Crystal record: Ti2Zr2SiGe (C2/m)

This crystal was derived from TiNiGe (Pnma) by replacing Ni by Zr, then making a 2 + 2 superlattice of Ge and Si (001) planes.

The geometry is from PBEsol (420 eV cutoff) under symmetry constraints. Values from the machine-learned potential PET-OMAD-S and r2SCAN follow a separate relaxation.

Computing times, on virtual CPUs of a shared Intel Xeon (Granite Rapids) server
Method | k-points | One run
PBEsol | 7×7×3 | 95 s on 1 CPU
r2SCAN | 7×7×3 | 70 s on 1 CPU
PET-OMAD-S | n/a | under 1 s on 1 CPU
One run is the wall time to compute the 12-atom cell from scratch, at fixed geometry with those k-points, plus any analysis of its bands, orbitals and charges, which differs between methods.

The density of states is a broadened average over interpolated bands, and can be 20% or more from the value at the Fermi level itself.

The crystal is monoclinic (C2/m). Its primitive cell in extended XYZ format, in Å:
12
Lattice="3.815 0 0 -1.9075 4.9635 -0.0023 0 -0.0051 11.1487" pbc="T T T"
Ti 0.954 2.507 2.812
Ti 0.954 2.451 8.335
Ti 0.954 2.482 -0.001
Ti 0.954 2.479 5.573
Zr -0.954 4.41 1.423
Zr -0.954 4.426 6.941
Zr 2.861 0.532 4.205
Zr 2.861 0.548 9.723
Si -0.954 3.562 4.19
Si 2.861 1.396 6.957
Ge -0.954 3.557 9.745
Ge 2.861 1.401 1.402

Property | Method and value
Formation energy (eV/atom) | PBEsol gives −0.703, PET-OMAD-S gives −0.739, r2SCAN gives −0.693
Volume per atom (Å³) | PBEsol gives 17.59, PET-OMAD-S gives 17.61, r2SCAN gives 18.11
Bulk modulus (GPa) | PET-OMAD-S gives 119
Density of states within 0.4 eV of E_F (states/eV per atom) | PBEsol gives 1.13, r2SCAN gives 1.08

It has no band gap in PBEsol, and the states at the Fermi level are mainly Ti d and Zr d.

At 0 K, PET-OMAD-S finds no imaginary vibration in a supercell of 48 atoms.